Computed properties of YAgCu (I4mm)

The starting structure is a calculated one from the Alexandria database (agm003158623).

Method
Our DFT code relaxed the cell in r2SCAN, with our DFT code's soft PAW datasets, plane waves to 500 eV, Gaussian smearing of 0.1 eV. A copy was also relaxed with the hybrid HSE06 (our DFT code).

Computing times, on virtual CPUs of a shared Intel Xeon server
Method | k-points | One run
r2SCAN (our DFT code) | 11×11×11 | 56 s on 1 CPU
r2SCAN-L (VASP) | 11×11×11 | not given
r2SCAN+SOC (our DFT code) | 11×11×11 | 2.3 min on 1 CPU
HSE12s (our DFT code) | 9×9×9 | 88 s on 4 CPUs
HSE06 (our DFT code) | 9×9×9 | 85 s on 4 CPUs
One run is the wall time to compute the 3-atom cell from scratch, at fixed geometry with those k-points, plus any analysis of its bands, orbitals and charges, which differs between methods.

The plasma energy is the unscreened one, from the bands' slopes on the Fermi surface, which was sampled on a fine grid of its own, and not on the k-mesh. It is not the plasmon's energy, which is shifted by transitions between bands. Among metals that have been measured, Drude fits to optical data mostly come within 10% of such values for simple and noble metals. They are up to about 40% lower for transition metals and their compounds, and lower still for strongly correlated ones. The mean over directions is a root mean square. The resistivity is only the part that phonons cause in a perfect, ordered crystal, by the Boltzmann equation with harmonic phonons and no thermal expansion. In tests, half of 74 compounds measured 1.1 to 2 times r2SCAN's value, or 1.2 to 2.1 times PBEsol's, in part from their defects. A quarter measured more, carbides often several times as much, and a few about a third less than was computed. The mean over directions is the inverse of the mean conductivity, and is near a polycrystal's value. HSE06 tends to make a metal's bands too wide and its moments too large, so a GGA is often nearer to measurement.

Structure
data_YAgCu
_symmetry_space_group_name_H-M 'I4mm'
_symmetry_Int_Tables_number 107
_cell_length_a 3.575
_cell_length_b 3.575
_cell_length_c 9.101
_cell_angle_alpha 90
_cell_angle_beta 90
_cell_angle_gamma 90
loop_
_atom_site_label
_atom_site_fract_x
_atom_site_fract_y
_atom_site_fract_z
Cu1 0 0 0.6694
Y1 0 0 0.0002
Ag1 0 0 0.318

Stability
At 0 K, r2SCAN finds no imaginary vibration in a supercell of 192 atoms.

Properties
Formation energy (eV/atom): r2SCAN gives −0.212, HSE06 gives −0.253
Volume per atom (Å³): r2SCAN gives 19.39, HSE06 gives 19.85
Resistivity from phonons at 300 K (mean over directions), in μΩ cm: r2SCAN gives 14.0
Drude plasma energy (mean over directions), in eV: r2SCAN gives 4.69

It has no band gap in r2SCAN. It has none in HSE12s or HSE06 either.